Computed properties of LaScSe2 (R3m)

LaScSe2 was derived from YScSe2 (R3m) by replacing Y by La.

The geometry is from r2SCAN (our DFT code, 500 eV cutoff) under symmetry constraints. Values from PBEsol (our DFT code) follow a separate relaxation.

Computing times, on virtual CPUs of a shared AMD EPYC server
Method | k-points | One run
r2SCAN (our DFT code) | 11×11×11 | 91 s on 1 CPU
PBEsol (our DFT code) | 11×11×11 | 45 s on 1 CPU
mBEEF (VASP) | 11×11×11 | not given
r2SCAN+SOC (our DFT code) | 11×11×11 | 84 s on 2 CPUs
HISS (our DFT code) | 9×9×9 | 70 s on 8 CPUs
HSE06 (our DFT code) | 9×9×9 | 68 s on 8 CPUs
One run is the wall time to compute the 4-atom cell from scratch, at fixed geometry with those k-points, plus any analysis of its bands, orbitals and charges, which differs between methods.

The plasma energy is the unscreened one, from the bands' slopes on the Fermi surface, which was sampled on a fine grid of its own, and not on the k-mesh. It is not the plasmon's energy, which is shifted by transitions between bands. Among metals that have been measured, Drude fits to optical data mostly come within 10% of such values for simple and noble metals. They are up to about 40% lower for transition metals and their compounds, and lower still for strongly correlated ones. The mean over directions is a root mean square. The resistivity is only the part that phonons cause in a perfect, ordered crystal, by the Boltzmann equation with harmonic phonons and no thermal expansion. In tests, half of 74 compounds measured 1.1 to 2 times r2SCAN's value, or 1.2 to 2.1 times PBEsol's, in part from their defects. A quarter measured more, carbides often several times as much, and a few about a third less than was computed. The mean over directions is the inverse of the mean conductivity, and is near a polycrystal's value.

Trigonal, R3m (No. 160, hexagonal axes), with a = 3.984 Å, c = 21.336 Å
Sc 3a (0, 0, 0.8244)
Se 3a (0, 0, 0.4249), 3a (0, 0, 0.2340)
La 3a (0, 0, 0.9995)

Formation energy (eV/atom): r2SCAN gives −1.998, PBEsol gives −1.812
Volume per atom (Å³): r2SCAN gives 24.44, PBEsol gives 23.41
Resistivity from phonons at 300 K (mean over directions), in μΩ cm: PBEsol gives 33.4
Drude plasma energy (mean over directions), in eV: r2SCAN gives 2.14, PBEsol gives 2.46

It has no band gap in r2SCAN. It has none in HISS or HSE06 either.

At 0 K, r2SCAN finds no imaginary vibration in a supercell of 256 atoms.